Relaxed structures from a DFT study of H on Ge's site in Ge (Fd-3m)

They can include metastable forms and reference structures, such as a clean host or a free molecule. Learned potentials proposed many of the starting structures, and made any amorphous part.

A periodic cell (Ge53H, charge +1), relaxed in r2SCAN:
54
Lattice="8.5147 -8.5147 0 8.5147 0 8.5147 0 -8.5147 8.5147" pbc="T T T"
Ge 7.703 -6.355 2.217
Ge 4.97 -3.543 2.178
Ge 2.17 -0.813 2.228
Ge 9.174 -10.673 3.557
Ge 6.353 -7.85 3.557
Ge 3.536 -4.976 3.551
Ge 7.787 -9.239 4.984
Ge 4.958 -6.38 4.977
Ge 10.631 -6.399 4.977
Ge 2.135 -3.555 4.978
Ge 7.79 -3.527 5.011
Ge 4.988 -0.723 5.011
Ge 9.217 -13.485 6.377
Ge 6.369 -10.661 6.396
Ge 12.058 -10.648 6.396
Ge 3.544 -7.811 6.376
Ge 9.213 -7.817 6.393
Ge 6.38 -4.973 6.395
Ge 7.809 -12.066 7.8
Ge 4.965 -9.221 7.798
Ge 10.634 -9.231 7.807
Ge 2.122 -6.396 7.767
Ge 7.799 -6.396 7.806
Ge 13.459 -6.395 7.804
Ge 4.948 -3.568 7.812
Ge 10.632 -3.569 7.804
Ge 7.881 -0.626 7.946
H 1.136 -7.38 8.494
Ge 6.378 -13.488 9.199
Ge 12.026 -13.517 9.22
Ge 3.54 -10.649 9.196
Ge 9.217 -10.65 9.232
Ge 14.906 -10.636 9.198
Ge 6.379 -7.812 9.231
Ge 12.053 -7.815 9.234
Ge 9.213 -4.976 9.234
Ge 10.636 -12.072 10.634
Ge 13.459 -9.257 10.631
Ge 7.809 -9.221 10.641
Ge 4.958 -6.393 10.634
Ge 10.631 -6.397 10.641
Ge 7.771 -3.57 10.63
Ge 12.054 -16.309 12.064
Ge 9.236 -13.496 12.059
Ge 14.883 -13.497 12.068
Ge 12.047 -10.66 12.067
Ge 6.401 -10.629 12.082
Ge 9.22 -7.808 12.077
Ge 13.469 -12.074 13.476
Ge 10.641 -9.232 13.48
Ge 7.796 -6.389 13.48
Ge 12.054 -13.489 14.899
Ge 14.943 -16.307 14.957
Ge 9.239 -10.598 14.959

A periodic cell (Ge53H, charge -1), relaxed in r2SCAN with forces of up to 0.21 eV/Å left:
54
Lattice="8.5147 -8.5147 0 8.5147 0 8.5147 0 -8.5147 8.5147" pbc="T T T"
Ge 8.002 -6.52 2.029
Ge 2.009 -0.53 2.044
Ge 4.952 -3.563 2.162
Ge 6.443 -7.724 3.545
Ge 9.291 -10.588 3.553
Ge 3.54 -4.973 3.595
Ge 7.81 -9.212 4.967
Ge 4.929 -6.417 5.03
Ge 10.668 -6.359 4.986
Ge 2.1 -3.588 5.035
Ge 7.786 -3.59 4.964
Ge 4.927 -0.729 4.969
Ge 12.059 -10.665 6.419
Ge 6.403 -10.625 6.399
Ge 9.236 -7.792 6.396
Ge 6.36 -4.968 6.415
Ge 9.286 -13.567 6.524
Ge 3.46 -7.735 6.518
Ge 7.818 -12.07 7.816
Ge 4.957 -9.208 7.809
Ge 10.645 -9.22 7.83
Ge 7.806 -6.384 7.827
Ge 13.504 -6.385 7.814
Ge 10.641 -3.526 7.814
Ge 7.777 -0.74 7.752
Ge 4.957 -3.557 7.873
Ge 1.838 -6.681 8.222
H 0.307 -8.217 8.34
Ge 6.446 -13.521 9.239
Ge 11.999 -13.54 9.19
Ge 3.511 -10.584 9.233
Ge 14.922 -10.62 9.248
Ge 12.079 -7.801 9.246
Ge 9.225 -4.952 9.245
Ge 9.234 -10.652 9.259
Ge 6.373 -7.793 9.256
Ge 10.682 -12.063 10.67
Ge 7.812 -9.213 10.663
Ge 13.524 -9.189 10.683
Ge 10.643 -6.385 10.663
Ge 4.963 -6.346 10.668
Ge 7.837 -3.507 10.681
Ge 12.041 -16.323 12.046
Ge 9.22 -13.507 12.041
Ge 14.928 -13.464 12.079
Ge 6.38 -10.649 12.069
Ge 12.08 -10.613 12.079
Ge 9.226 -7.801 12.105
Ge 13.5 -12.043 13.494
Ge 10.673 -9.201 13.532
Ge 7.827 -6.355 13.532
Ge 14.874 -16.339 14.865
Ge 12.083 -13.46 14.927
Ge 9.204 -10.673 14.862

A periodic cell (Ge53H, charge -3), relaxed in r2SCAN with forces of up to 0.14 eV/Å left:
54
Lattice="8.5147 -8.5147 0 8.5147 0 8.5147 0 -8.5147 8.5147" pbc="T T T"
Ge 1.896 -0.489 1.799
Ge 7.68 -6.234 2.209
Ge 4.895 -3.507 2.157
Ge 9.346 -10.609 3.461
Ge 6.375 -7.83 3.554
Ge 3.537 -4.994 3.598
Ge 7.855 -9.268 4.9
Ge 10.665 -6.439 4.909
Ge 4.939 -6.448 5.014
Ge 2.076 -3.598 5.004
Ge 7.828 -3.526 5.037
Ge 4.979 -0.684 5
Ge 6.425 -10.679 6.343
Ge 12.092 -10.703 6.385
Ge 9.229 -7.826 6.374
Ge 6.368 -4.982 6.41
Ge 9.291 -13.631 6.483
Ge 3.491 -7.843 6.455
Ge 7.827 -12.118 7.767
Ge 4.968 -9.301 7.771
Ge 10.661 -9.259 7.785
Ge 7.805 -6.415 7.809
Ge 13.525 -6.421 7.771
Ge 10.688 -3.574 7.774
Ge 4.959 -3.583 7.877
Ge 8.208 -0.438 8.046
Ge 1.818 -6.848 8.06
Ge 11.962 -13.653 9.099
Ge 15.041 -10.584 9.09
Ge 6.299 -13.405 9.241
Ge 9.226 -10.679 9.222
Ge 6.361 -7.849 9.222
Ge 12.086 -7.824 9.219
Ge 9.239 -4.972 9.223
Ge 3.475 -10.601 9.271
H 8.597 -15.455 9.683
Ge 10.675 -12.137 10.584
Ge 7.805 -9.253 10.647
Ge 13.547 -9.275 10.576
Ge 4.913 -6.424 10.624
Ge 10.648 -6.414 10.644
Ge 7.821 -3.519 10.624
Ge 12 -16.448 11.985
Ge 14.928 -13.53 11.993
Ge 12.094 -10.684 11.999
Ge 9.229 -13.446 12.106
Ge 6.38 -10.654 12.112
Ge 9.235 -7.839 12.093
Ge 13.515 -12.111 13.423
Ge 10.686 -9.294 13.464
Ge 7.795 -6.399 13.493
Ge 12.085 -13.533 14.864
Ge 15.014 -16.409 14.986
Ge 9.232 -10.605 14.981

A periodic cell (Ge53H, charge -2, net moment 1 μB), relaxed in r2SCAN with forces of up to 0.17 eV/Å left:
54
Lattice="8.5147 -8.5147 0 8.5147 0 8.5147 0 -8.5147 8.5147" pbc="T T T"
Ge 8.016 -6.525 1.952
Ge 1.997 -0.512 1.965
Ge 4.95 -3.565 2.155
Ge 9.325 -10.57 3.541
Ge 6.466 -7.695 3.537
Ge 3.544 -4.969 3.617
Ge 7.821 -9.206 4.942
Ge 4.931 -6.433 5.03
Ge 10.657 -6.371 4.961
Ge 2.083 -3.585 5.034
Ge 7.796 -3.591 4.967
Ge 4.928 -0.717 4.971
Ge 12.059 -10.667 6.422
Ge 6.412 -10.611 6.392
Ge 9.234 -7.794 6.398
Ge 6.358 -4.969 6.42
Ge 9.284 -13.567 6.543
Ge 3.46 -7.737 6.54
Ge 7.803 -12.067 7.808
Ge 4.956 -9.221 7.808
Ge 10.646 -9.22 7.831
Ge 7.805 -6.384 7.829
Ge 13.506 -6.373 7.817
Ge 10.655 -3.527 7.815
Ge 7.782 -0.738 7.752
Ge 4.953 -3.56 7.876
Ge 1.824 -6.686 8.219
H 0.31 -8.218 8.342
Ge 11.991 -13.546 9.204
Ge 9.229 -4.949 9.25
Ge 6.436 -13.507 9.269
Ge 9.229 -10.655 9.26
Ge 3.521 -10.597 9.266
Ge 14.923 -10.619 9.256
Ge 6.37 -7.799 9.261
Ge 12.082 -7.798 9.251
Ge 10.669 -12.07 10.677
Ge 7.809 -9.218 10.67
Ge 13.534 -9.178 10.69
Ge 4.954 -6.358 10.675
Ge 10.649 -6.379 10.67
Ge 7.847 -3.498 10.688
Ge 12.026 -16.354 12.039
Ge 9.188 -13.522 12.033
Ge 14.927 -13.466 12.076
Ge 6.376 -10.654 12.084
Ge 12.079 -10.612 12.076
Ge 9.228 -7.8 12.113
Ge 13.5 -12.042 13.492
Ge 10.68 -9.201 13.533
Ge 7.827 -6.349 13.532
Ge 14.877 -16.333 14.879
Ge 12.073 -13.472 14.916
Ge 9.21 -10.673 14.873

A periodic cell (Ge53H, net moment 1 μB), relaxed in r2SCAN with forces of up to 0.14 eV/Å left:
54
Lattice="8.5147 -8.5147 0 8.5147 0 8.5147 0 -8.5147 8.5147" pbc="T T T"
Ge 7.806 -6.456 2.106
Ge 2.055 -0.702 2.102
Ge 4.97 -3.544 2.158
Ge 9.206 -10.651 3.529
Ge 6.376 -7.821 3.532
Ge 3.539 -4.974 3.542
Ge 7.786 -9.244 4.963
Ge 4.976 -6.379 4.963
Ge 10.632 -6.4 4.954
Ge 2.135 -3.539 4.961
Ge 7.805 -3.521 5.011
Ge 4.99 -0.708 5.01
Ge 9.228 -13.474 6.358
Ge 6.37 -10.658 6.386
Ge 12.066 -10.65 6.393
Ge 3.556 -7.798 6.359
Ge 9.212 -7.819 6.379
Ge 6.382 -4.965 6.395
Ge 7.804 -12.073 7.793
Ge 4.956 -9.226 7.793
Ge 10.635 -9.23 7.804
Ge 2.14 -6.375 7.757
Ge 7.801 -6.396 7.805
Ge 13.468 -6.395 7.793
Ge 4.963 -3.553 7.827
Ge 10.635 -3.562 7.796
Ge 7.983 -0.527 8.071
H 1.149 -7.365 8.473
Ge 6.391 -13.509 9.2
Ge 12.039 -13.505 9.222
Ge 9.217 -10.654 9.226
Ge 3.52 -10.638 9.202
Ge 14.932 -10.614 9.182
Ge 6.375 -7.813 9.227
Ge 12.062 -7.816 9.233
Ge 9.213 -4.969 9.233
Ge 10.626 -12.083 10.644
Ge 13.472 -9.259 10.638
Ge 7.806 -9.225 10.643
Ge 4.945 -6.405 10.645
Ge 10.63 -6.4 10.639
Ge 7.77 -3.559 10.638
Ge 12.034 -16.351 12.047
Ge 9.198 -13.512 12.047
Ge 14.886 -13.504 12.062
Ge 12.042 -10.658 12.062
Ge 6.392 -10.637 12.081
Ge 9.22 -7.81 12.082
Ge 13.467 -12.077 13.472
Ge 10.632 -9.243 13.497
Ge 7.784 -6.401 13.498
Ge 12.048 -13.497 14.887
Ge 14.955 -16.348 14.983
Ge 9.204 -10.588 14.984

A periodic cell (Ge53H, charge +1), relaxed in r2SCAN:
54
Lattice="8.5147 -8.5147 0 8.5147 0 8.5147 0 -8.5147 8.5147" pbc="T T T"
Ge 7.693 -6.355 2.188
Ge 4.955 -3.532 2.172
Ge 2.131 -0.791 2.186
Ge 9.165 -10.658 3.547
Ge 3.523 -4.965 3.547
Ge 6.338 -7.832 3.55
Ge 7.772 -9.228 4.972
Ge 4.946 -6.367 4.976
Ge 10.614 -6.394 4.958
Ge 2.125 -3.536 4.971
Ge 7.78 -3.517 4.996
Ge 4.976 -0.707 4.998
Ge 9.211 -13.464 6.375
Ge 6.355 -10.647 6.388
Ge 12.049 -10.628 6.388
Ge 3.532 -7.793 6.383
Ge 9.197 -7.807 6.381
Ge 6.373 -4.957 6.388
Ge 7.796 -12.048 7.794
Ge 4.953 -9.211 7.796
Ge 10.621 -9.215 7.799
Ge 7.789 -6.384 7.798
Ge 13.441 -6.382 7.795
Ge 2.139 -6.345 7.774
Ge 10.62 -3.565 7.793
Ge 4.952 -3.538 7.803
Ge 7.862 -0.624 7.956
H 9.703 -15.796 8.597
Ge 6.36 -13.472 9.185
Ge 12.043 -13.474 9.218
Ge 3.527 -10.646 9.183
Ge 9.207 -10.633 9.226
Ge 14.894 -10.624 9.21
Ge 6.37 -7.799 9.225
Ge 12.038 -7.801 9.23
Ge 9.2 -4.966 9.229
Ge 10.628 -12.052 10.63
Ge 7.799 -9.205 10.638
Ge 13.44 -9.242 10.633
Ge 4.951 -6.377 10.629
Ge 10.617 -6.385 10.64
Ge 7.759 -3.564 10.633
Ge 12.034 -16.302 12.04
Ge 9.223 -13.489 12.038
Ge 14.871 -13.488 12.07
Ge 6.388 -10.616 12.071
Ge 12.032 -10.644 12.071
Ge 9.209 -7.795 12.078
Ge 13.454 -12.064 13.475
Ge 10.63 -9.214 13.486
Ge 7.79 -6.376 13.485
Ge 12.034 -13.487 14.883
Ge 14.931 -16.295 14.955
Ge 9.226 -10.59 14.954

A periodic cell (Ge53H, charge +1), relaxed in r2SCAN with forces of up to 0.17 eV/Å left:
54
Lattice="8.5147 -8.5147 0 8.5147 0 8.5147 0 -8.5147 8.5147" pbc="T T T"
Ge 4.961 -3.545 2.207
Ge 7.72 -6.258 2.287
Ge 2.25 -0.781 2.284
Ge 9.202 -10.633 3.584
Ge 6.378 -7.811 3.588
Ge 3.53 -4.972 3.594
Ge 7.817 -9.2 5.007
Ge 4.934 -6.367 5.041
Ge 10.661 -6.36 5.006
Ge 2.134 -3.569 5.04
Ge 7.793 -3.528 5.003
Ge 4.977 -0.711 5.004
Ge 6.393 -10.623 6.413
Ge 12.069 -10.632 6.416
Ge 9.238 -7.78 6.416
Ge 6.388 -4.952 6.417
Ge 9.209 -13.522 6.468
Ge 3.496 -7.802 6.465
Ge 7.82 -12.03 7.826
Ge 4.985 -9.198 7.825
Ge 10.652 -9.206 7.823
Ge 7.812 -6.369 7.827
Ge 13.483 -6.377 7.815
Ge 4.987 -3.518 7.838
Ge 10.64 -3.538 7.82
Ge 7.857 -0.642 7.799
Ge 1.998 -6.514 7.965
H 0.403 -8.103 8.398
Ge 6.39 -13.46 9.22
Ge 12.032 -13.502 9.192
Ge 3.56 -10.631 9.221
Ge 14.957 -10.575 9.225
Ge 12.072 -7.786 9.248
Ge 9.236 -10.619 9.255
Ge 6.394 -7.783 9.257
Ge 9.233 -4.952 9.252
Ge 10.68 -12.036 10.638
Ge 13.492 -9.208 10.649
Ge 4.981 -6.337 10.64
Ge 7.81 -3.526 10.647
Ge 7.821 -9.197 10.663
Ge 10.643 -6.38 10.66
Ge 12.098 -16.255 12.092
Ge 9.282 -13.439 12.09
Ge 14.909 -13.449 12.078
Ge 6.402 -10.619 12.085
Ge 12.08 -10.621 12.078
Ge 9.231 -7.787 12.099
Ge 13.495 -12.034 13.494
Ge 10.66 -9.212 13.493
Ge 7.806 -6.356 13.49
Ge 14.913 -16.293 14.908
Ge 12.083 -13.449 14.927
Ge 9.241 -10.622 14.913

A periodic cell (Ge53H, net moment 1 μB), relaxed in r2SCAN with forces of up to 0.12 eV/Å left:
54
Lattice="8.5147 -8.5147 0 8.5147 0 8.5147 0 -8.5147 8.5147" pbc="T T T"
Ge 2.138 -0.605 2.105
Ge 7.831 -6.361 2.173
Ge 4.966 -3.54 2.167
Ge 9.279 -10.587 3.539
Ge 6.406 -7.772 3.574
Ge 3.548 -4.961 3.582
Ge 7.837 -9.203 4.97
Ge 4.942 -6.376 5.034
Ge 10.674 -6.358 4.983
Ge 2.129 -3.57 5.027
Ge 7.807 -3.535 4.983
Ge 4.963 -0.705 4.972
Ge 6.422 -10.621 6.393
Ge 12.072 -10.636 6.405
Ge 9.248 -7.782 6.399
Ge 6.394 -4.947 6.411
Ge 9.271 -13.544 6.498
Ge 3.502 -7.761 6.492
Ge 7.835 -12.049 7.809
Ge 4.999 -9.203 7.804
Ge 10.655 -9.21 7.819
Ge 7.826 -6.366 7.819
Ge 13.493 -6.377 7.809
Ge 4.983 -3.525 7.841
Ge 10.657 -3.52 7.811
Ge 7.804 -0.694 7.765
Ge 1.966 -6.582 8.09
H 0.293 -8.183 8.452
Ge 6.423 -13.485 9.218
Ge 12.042 -13.504 9.188
Ge 3.553 -10.594 9.216
Ge 9.245 -10.634 9.25
Ge 14.942 -10.597 9.232
Ge 6.408 -7.785 9.248
Ge 12.079 -7.79 9.243
Ge 9.243 -4.939 9.241
Ge 10.69 -12.045 10.646
Ge 5 -6.331 10.643
Ge 7.833 -9.202 10.658
Ge 13.511 -9.194 10.657
Ge 10.653 -6.37 10.653
Ge 7.845 -3.5 10.656
Ge 12.087 -16.278 12.053
Ge 9.257 -13.461 12.065
Ge 14.945 -13.447 12.071
Ge 6.401 -10.626 12.068
Ge 12.092 -10.616 12.08
Ge 9.245 -7.785 12.096
Ge 13.516 -12.038 13.486
Ge 10.682 -9.193 13.508
Ge 7.836 -6.349 13.508
Ge 14.899 -16.306 14.88
Ge 12.091 -13.448 14.917
Ge 9.239 -10.63 14.889

A periodic cell (Ge53H, charge -1), relaxed in r2SCAN with forces of up to 0.10 eV/Å left:
54
Lattice="8.5147 -8.5147 0 8.5147 0 8.5147 0 -8.5147 8.5147" pbc="T T T"
Ge 7.953 -6.534 2.041
Ge 1.986 -0.56 2.045
Ge 4.958 -3.555 2.144
Ge 9.261 -10.609 3.533
Ge 6.417 -7.764 3.535
Ge 3.54 -4.975 3.559
Ge 7.792 -9.237 4.961
Ge 4.953 -6.397 4.993
Ge 10.651 -6.377 4.975
Ge 2.117 -3.564 4.992
Ge 7.795 -3.559 4.985
Ge 4.954 -0.719 4.984
Ge 9.262 -13.532 6.433
Ge 12.064 -10.665 6.404
Ge 6.38 -10.648 6.389
Ge 3.498 -7.765 6.429
Ge 9.219 -7.81 6.384
Ge 6.365 -4.964 6.405
Ge 7.809 -12.082 7.794
Ge 4.946 -9.22 7.793
Ge 10.637 -9.231 7.814
Ge 7.799 -6.393 7.814
Ge 13.494 -6.4 7.795
Ge 10.629 -3.535 7.797
Ge 4.959 -3.555 7.858
Ge 7.943 -0.569 7.916
Ge 1.935 -6.585 7.995
H 0.649 -7.866 8.189
Ge 6.432 -13.535 9.218
Ge 11.999 -13.544 9.188
Ge 9.223 -10.662 9.238
Ge 3.493 -10.595 9.217
Ge 14.948 -10.593 9.196
Ge 6.365 -7.806 9.238
Ge 12.072 -7.814 9.235
Ge 9.214 -4.957 9.235
Ge 7.803 -9.226 10.648
Ge 10.632 -6.396 10.644
Ge 10.645 -12.093 10.653
Ge 13.508 -9.223 10.657
Ge 4.936 -6.384 10.655
Ge 7.804 -3.52 10.655
Ge 9.191 -13.522 12.047
Ge 12.025 -16.352 12.051
Ge 14.903 -13.484 12.052
Ge 6.379 -10.65 12.071
Ge 12.06 -10.641 12.051
Ge 9.219 -7.81 12.089
Ge 13.479 -12.065 13.472
Ge 10.653 -9.235 13.502
Ge 7.795 -6.377 13.503
Ge 14.92 -16.361 14.912
Ge 12.067 -13.477 14.911
Ge 9.187 -10.625 14.914

A periodic cell (Ge53H, charge -2, net moment 1 μB), relaxed in r2SCAN with forces of up to 0.15 eV/Å left:
54
Lattice="8.5147 -8.5147 0 8.5147 0 8.5147 0 -8.5147 8.5147" pbc="T T T"
Ge 1.965 -0.565 1.947
Ge 7.986 -6.573 1.956
Ge 4.984 -3.566 2.154
Ge 9.291 -10.618 3.518
Ge 6.448 -7.77 3.519
Ge 3.564 -4.988 3.575
Ge 7.82 -9.244 4.951
Ge 4.993 -6.414 4.986
Ge 10.649 -6.421 4.964
Ge 2.137 -3.558 4.984
Ge 7.827 -3.558 5.026
Ge 4.992 -0.724 5.026
Ge 9.256 -13.512 6.409
Ge 6.401 -10.661 6.379
Ge 12.086 -10.686 6.428
Ge 3.548 -7.806 6.409
Ge 9.232 -7.834 6.408
Ge 6.382 -4.981 6.428
Ge 7.809 -12.09 7.803
Ge 4.97 -9.257 7.803
Ge 10.655 -9.255 7.831
Ge 7.81 -6.414 7.831
Ge 13.502 -6.405 7.809
Ge 10.66 -3.571 7.81
Ge 2.034 -6.512 7.894
Ge 4.966 -3.587 7.88
Ge 8.037 -0.52 8.064
H 0.861 -7.684 8.191
Ge 14.967 -10.619 9.206
Ge 12.017 -13.561 9.252
Ge 6.431 -13.535 9.252
Ge 9.233 -10.683 9.251
Ge 3.526 -10.638 9.251
Ge 6.379 -7.834 9.252
Ge 12.086 -7.831 9.25
Ge 9.234 -4.986 9.252
Ge 10.627 -12.119 10.689
Ge 7.813 -9.252 10.666
Ge 13.518 -9.25 10.666
Ge 4.938 -6.441 10.689
Ge 10.653 -6.415 10.665
Ge 7.814 -3.556 10.669
Ge 12.015 -16.431 12.066
Ge 9.161 -13.56 12.069
Ge 14.908 -13.518 12.066
Ge 6.397 -10.669 12.112
Ge 12.067 -10.666 12.066
Ge 9.234 -7.832 12.104
Ge 13.488 -12.091 13.481
Ge 10.653 -9.268 13.517
Ge 7.798 -6.412 13.517
Ge 12.067 -13.516 14.902
Ge 14.967 -16.382 14.993
Ge 9.203 -10.618 14.995

A periodic cell (Ge127H, charge -1), relaxed in r2SCAN:
128
Lattice="11.353 -11.353 0 11.353 0 11.353 0 -11.353 11.353" pbc="T T T"
Ge 10.882 -9.424 2.038
Ge 1.941 -0.478 2.038
Ge 7.843 -6.425 2.125
Ge 4.93 -3.511 2.124
Ge 12.112 -13.417 3.527
Ge 9.286 -10.59 3.53
Ge 3.547 -4.954 3.55
Ge 6.398 -7.806 3.551
Ge 10.636 -12.068 4.966
Ge 7.812 -9.225 4.975
Ge 13.506 -9.2 4.976
Ge 4.964 -6.388 4.97
Ge 10.648 -6.404 4.952
Ge 7.797 -3.556 4.958
Ge 2.129 -3.54 4.973
Ge 4.951 -0.706 4.954
Ge 12.074 -16.322 6.401
Ge 9.229 -13.478 6.401
Ge 14.907 -13.482 6.391
Ge 6.385 -10.633 6.401
Ge 12.069 -10.637 6.374
Ge 3.55 -7.803 6.4
Ge 9.224 -7.799 6.39
Ge 6.383 -4.969 6.39
Ge 10.648 -14.907 7.813
Ge 7.802 -12.06 7.813
Ge 13.483 -12.056 7.805
Ge 4.938 -9.242 7.833
Ge 10.65 -9.223 7.805
Ge 16.335 -9.218 7.812
Ge 2.112 -6.419 7.835
Ge 7.8 -6.387 7.819
Ge 13.489 -6.371 7.812
Ge 4.966 -3.553 7.82
Ge 10.639 -3.568 7.777
Ge 7.786 -0.715 7.778
Ge 9.236 -16.33 9.238
Ge 14.901 -16.337 9.231
Ge 6.379 -13.472 9.237
Ge 12.072 -13.484 9.231
Ge 17.747 -13.483 9.229
Ge 9.223 -10.635 9.231
Ge 14.909 -10.642 9.227
Ge 6.37 -7.806 9.23
Ge 12.064 -7.797 9.227
Ge 9.223 -4.96 9.228
Ge 12.143 -19.235 9.317
Ge 3.475 -10.562 9.312
Ge 10.667 -17.772 10.64
Ge 7.81 -14.899 10.646
Ge 10.649 -12.058 10.642
Ge 16.33 -12.058 10.648
Ge 4.937 -12.041 10.636
Ge 13.487 -9.219 10.642
Ge 19.191 -9.227 10.647
Ge 10.647 -6.377 10.647
Ge 16.326 -6.381 10.642
Ge 13.478 -3.516 10.647
Ge 10.614 -0.74 10.562
Ge 13.486 -14.909 10.65
Ge 7.798 -9.221 10.65
Ge 4.948 -6.406 10.67
Ge 7.821 -3.533 10.661
Ge 1.89 -9.473 10.95
H 0.27 -11.085 11.213
Ge 14.843 -19.216 12.008
Ge 9.338 -19.254 12.084
Ge 6.391 -16.317 12.058
Ge 12.072 -16.34 12.071
Ge 17.74 -16.32 12.052
Ge 9.229 -13.477 12.068
Ge 14.909 -13.483 12.065
Ge 20.601 -13.458 12.069
Ge 3.456 -13.371 12.079
Ge 6.366 -10.635 12.071
Ge 12.068 -10.639 12.068
Ge 17.759 -10.643 12.065
Ge 9.222 -7.797 12.065
Ge 14.906 -7.8 12.067
Ge 12.063 -4.948 12.065
Ge 13.507 -17.759 13.481
Ge 10.653 -14.904 13.476
Ge 16.336 -14.896 13.483
Ge 7.803 -12.052 13.476
Ge 13.491 -12.06 13.483
Ge 19.194 -12.035 13.5
Ge 4.949 -9.198 13.481
Ge 10.647 -9.215 13.483
Ge 16.331 -9.223 13.478
Ge 7.81 -6.37 13.484
Ge 13.483 -6.376 13.478
Ge 10.671 -3.512 13.498
Ge 14.868 -22 14.873
Ge 12.059 -19.194 14.872
Ge 17.744 -19.153 14.898
Ge 9.23 -16.329 14.891
Ge 14.908 -16.317 14.896
Ge 20.592 -16.301 14.896
Ge 6.378 -13.476 14.891
Ge 12.067 -13.482 14.903
Ge 17.758 -13.468 14.895
Ge 9.227 -10.64 14.904
Ge 14.908 -10.638 14.907
Ge 12.069 -7.798 14.907
Ge 16.329 -17.73 16.32
Ge 13.494 -14.897 16.32
Ge 19.168 -14.892 16.321
Ge 10.652 -12.056 16.32
Ge 16.334 -12.059 16.321
Ge 7.812 -9.214 16.321
Ge 13.484 -9.223 16.328
Ge 10.648 -6.372 16.321
Ge 17.726 -21.994 17.72
Ge 20.594 -19.156 17.745
Ge 12.066 -16.335 17.719
Ge 17.747 -16.313 17.74
Ge 9.22 -13.487 17.722
Ge 14.904 -13.466 17.745
Ge 14.916 -19.143 17.757
Ge 12.064 -10.642 17.756
Ge 19.169 -17.734 19.159
Ge 16.326 -14.891 19.158
Ge 13.51 -12.036 19.184
Ge 10.671 -9.197 19.185
Ge 20.558 -22.005 20.529
Ge 12.055 -13.502 20.528
Ge 17.759 -19.155 20.588
Ge 14.905 -16.3 20.588

A periodic cell (Ge127H, charge -3), relaxed in r2SCAN with forces of up to 0.21 eV/Å left:
128
Lattice="11.353 -11.353 0 11.353 0 11.353 0 -11.353 11.353" pbc="T T T"
Ge 1.901 -0.463 1.816
Ge 7.767 -6.338 2.134
Ge 4.935 -3.51 2.117
Ge 10.55 -9.089 2.19
Ge 12.172 -13.405 3.453
Ge 9.223 -10.642 3.544
Ge 6.381 -7.798 3.56
Ge 3.55 -4.958 3.557
Ge 10.688 -12.075 4.91
Ge 13.5 -9.247 4.919
Ge 2.112 -3.53 4.948
Ge 7.802 -9.232 4.969
Ge 4.956 -6.388 4.981
Ge 10.649 -6.355 4.993
Ge 7.804 -3.528 4.981
Ge 4.948 -0.683 4.952
Ge 12.079 -16.324 6.39
Ge 9.247 -13.464 6.354
Ge 14.909 -13.488 6.38
Ge 6.372 -10.632 6.4
Ge 12.064 -10.636 6.366
Ge 3.539 -7.806 6.417
Ge 9.217 -7.797 6.393
Ge 6.384 -4.963 6.399
Ge 10.643 -14.898 7.784
Ge 7.814 -12.064 7.782
Ge 13.484 -12.059 7.787
Ge 4.931 -9.251 7.841
Ge 10.648 -9.222 7.796
Ge 16.326 -9.215 7.79
Ge 2.09 -6.42 7.844
Ge 7.799 -6.384 7.822
Ge 13.49 -6.383 7.79
Ge 4.964 -3.545 7.821
Ge 10.67 -3.504 7.845
Ge 7.835 -0.67 7.84
Ge 9.236 -16.326 9.217
Ge 14.902 -16.344 9.23
Ge 6.393 -13.477 9.214
Ge 12.066 -13.482 9.217
Ge 17.762 -13.482 9.228
Ge 9.22 -10.638 9.221
Ge 14.907 -10.642 9.216
Ge 6.362 -7.805 9.235
Ge 12.064 -7.796 9.223
Ge 9.226 -4.948 9.23
Ge 12.127 -19.267 9.314
Ge 3.483 -10.62 9.293
Ge 10.663 -17.764 10.613
Ge 7.808 -14.904 10.627
Ge 13.483 -14.908 10.636
Ge 4.945 -12.085 10.624
Ge 10.644 -12.062 10.633
Ge 16.334 -12.056 10.636
Ge 7.79 -9.229 10.644
Ge 13.488 -9.221 10.634
Ge 19.194 -9.233 10.615
Ge 10.652 -6.37 10.644
Ge 16.329 -6.38 10.63
Ge 13.505 -3.519 10.627
Ge 4.924 -6.426 10.682
Ge 7.842 -3.512 10.673
Ge 1.838 -9.599 10.886
Ge 11.001 -0.42 10.871
Ge 14.793 -19.29 11.968
Ge 17.741 -16.322 12.035
Ge 20.71 -13.383 11.954
Ge 9.168 -19.089 12.065
Ge 6.357 -16.282 12.07
Ge 12.059 -16.333 12.06
Ge 9.218 -13.479 12.062
Ge 14.908 -13.482 12.055
Ge 3.486 -13.417 12.115
Ge 6.352 -10.649 12.06
Ge 12.065 -10.64 12.062
Ge 17.762 -10.632 12.058
Ge 9.224 -7.802 12.054
Ge 14.905 -7.796 12.062
Ge 12.073 -4.934 12.06
H 11.457 -21.183 12.55
Ge 13.502 -17.776 13.438
Ge 19.212 -12.076 13.426
Ge 10.646 -14.899 13.473
Ge 16.334 -14.903 13.47
Ge 7.793 -12.057 13.474
Ge 13.489 -12.062 13.476
Ge 4.91 -9.23 13.472
Ge 10.644 -9.219 13.478
Ge 16.327 -9.221 13.474
Ge 7.804 -6.377 13.471
Ge 13.482 -6.373 13.475
Ge 10.659 -3.485 13.467
Ge 14.827 -22.087 14.816
Ge 17.727 -19.174 14.867
Ge 12.064 -19.114 14.93
Ge 9.22 -16.301 14.917
Ge 14.898 -16.334 14.873
Ge 20.603 -16.3 14.866
Ge 6.374 -13.473 14.912
Ge 12.063 -13.479 14.906
Ge 17.769 -13.466 14.868
Ge 9.225 -10.648 14.902
Ge 14.906 -10.638 14.905
Ge 12.072 -7.803 14.904
Ge 16.326 -17.744 16.296
Ge 13.491 -14.91 16.305
Ge 19.174 -14.896 16.294
Ge 10.65 -12.056 16.332
Ge 16.34 -12.066 16.303
Ge 7.798 -9.22 16.307
Ge 13.481 -9.228 16.332
Ge 10.645 -6.373 16.308
Ge 17.746 -22.004 17.743
Ge 14.895 -19.167 17.715
Ge 20.59 -19.166 17.726
Ge 17.748 -16.317 17.718
Ge 14.906 -13.479 17.723
Ge 12.059 -16.288 17.765
Ge 9.225 -13.468 17.768
Ge 12.065 -10.643 17.773
Ge 19.166 -17.739 19.136
Ge 16.329 -14.902 19.137
Ge 13.502 -12.081 19.171
Ge 10.634 -9.211 19.185
Ge 17.754 -19.16 20.574
Ge 14.904 -16.315 20.572
Ge 12.037 -13.412 20.649
Ge 20.68 -22.058 20.659
